Relaxed structures: In2ScGaO6

In In2ScGaO6, one Ga atom in 4 was replaced by Si, Cd or Sn. All runs used one cell of 40 atoms, in which the atoms and the lattice relaxed.

Si substituting for Ga in In2ScGaO6 (R3), 1 in 4, relaxed in PBEsol:
{"group": "R3", "cell": {"a": 10.637, "c": 14.06}, "sites": [["Ga", "9b", 0.0011, 0.5004, 0.7208], ["In", "3a", 0, 0, 0.0088], ["In", "3a", 0, 0, 0.4985], ["In", "9b", 0.0038, 0.5015, 0.5039], ["In", "9b", 0.1667, 0.8328, 0.3421], ["O", "9b", 0.005, 0.6929, 0.456], ["O", "9b", 0.0074, 0.1958, 0.4545], ["O", "9b", 0.0133, 0.3604, 0.6224], ["O", "9b", 0.0141, 0.8201, 0.9574], ["O", "9b", 0.0159, 0.8714, 0.6311], ["O", "9b", 0.0164, 0.1608, 0.12], ["O", "9b", 0.1553, 0.0222, 0.7822], ["O", "9b", 0.1783, 0.6939, 0.958], ["Sc", "3a", 0, 0, 0.2241], ["Sc", "9b", 0.0031, 0.5034, 0.2261], ["Si", "3a", 0, 0, 0.7168]]}

Cd substituting for Ga in In2ScGaO6 (R3), 1 in 4, spin-polarized, relaxed in PBEsol:
{"group": "R3", "cell": {"a": 10.729, "c": 14.274}, "sites": [["Cd", "3a", 0, 0, 0.7246], ["Ga", "9b", 0.0009, 0.5006, 0.7221], ["In", "3a", 0, 0, 0.0107], ["In", "3a", 0, 0, 0.5065], ["In", "9b", 0.005, 0.5014, 0.0104], ["In", "9b", 0.1683, 0.8298, 0.8425], ["O", "9b", 0.0015, 0.8468, 0.6145], ["O", "9b", 0.004, 0.1869, 0.4532], ["O", "9b", 0.0067, 0.6878, 0.4515], ["O", "9b", 0.0111, 0.3608, 0.6258], ["O", "9b", 0.0152, 0.8235, 0.956], ["O", "9b", 0.0198, 0.1605, 0.121], ["O", "9b", 0.1646, 0.4748, 0.4557], ["O", "9b", 0.1799, 0.6943, 0.9575], ["Sc", "3a", 0, 0, 0.2244], ["Sc", "9b", 0.1652, 0.3341, 0.5585]]}

Sn substituting for Ga in In2ScGaO6 (R3), 1 in 4, relaxed in PBEsol:
{"group": "R3", "cell": {"a": 10.743, "c": 14.235}, "sites": [["Ga", "9b", 0.002, 0.5015, 0.7222], ["In", "3a", 0, 0, 0.01], ["In", "3a", 0, 0, 0.498], ["In", "9b", 0.008, 0.5029, 0.009], ["In", "9b", 0.1677, 0.83, 0.8413], ["O", "9b", 0.0049, 0.191, 0.4538], ["O", "9b", 0.0053, 0.8545, 0.621], ["O", "9b", 0.007, 0.6908, 0.453], ["O", "9b", 0.0132, 0.3606, 0.6245], ["O", "9b", 0.0144, 0.8214, 0.9568], ["O", "9b", 0.0197, 0.1608, 0.121], ["O", "9b", 0.177, 0.4881, 0.4542], ["O", "9b", 0.1808, 0.1509, 0.2916], ["Sc", "3a", 0, 0, 0.2233], ["Sc", "9b", 0.0001, 0.4999, 0.2252], ["Sn", "3a", 0, 0, 0.7197]]}
